Computed properties of La2MgPb (P63/mmc)

This crystal was derived from Na2MgPb (P63/mmc) by replacing Na by La.

Method
Structure relaxed by PBEsol in the program VASP. Also run on that structure: r2SCAN (GPAW). Relaxed separately: the machine-learned potential MACE-MPA-0.

Computing times, on virtual CPUs of a shared server
Method | k-points | One run
PBEsol (VASP) | 8×8×4 | not given
r2SCAN (GPAW) | 8×8×4 | 35 min on 8 CPUs
MACE-MPA-0 | n/a | under 1 s on 1 CPU
One run is the wall time to compute the 8-atom cell from scratch, at fixed geometry with those k-points, plus any analysis of its bands, orbitals and charges, which differs between methods.

The density of states is a broadened average over interpolated bands, and can be 20% or more from the value at the Fermi level itself.

Structure
The crystal is hexagonal (P63/mmc). Its primitive cell in extended XYZ format, in Å:
8
Lattice="5.3026 0 0 -2.6513 4.5921 0 0 0 9.906" pbc="T T T"
La 2.651 1.531 3.957
La 0 3.061 5.949
La 0 3.061 8.91
La 2.651 1.531 0.996
Mg 0 0 7.429
Mg 0 0 2.476
Pb 2.651 1.531 7.429
Pb 0 3.061 2.476

Stability
At 0 K, MACE-MPA-0 finds a vibration that is very soft or unstable.

Properties
Property | Method and value
Formation energy (eV/atom) | PBEsol gives −0.226, MACE-MPA-0 gives −0.166
Volume per atom (Å³) | PBEsol gives 30.15, MACE-MPA-0 gives 31.75
Bulk modulus (GPa) | MACE-MPA-0 gives 38
Density of states at E_F (states/eV per atom) | PBEsol gives 0.78, r2SCAN gives 0.70

It has no band gap in PBEsol.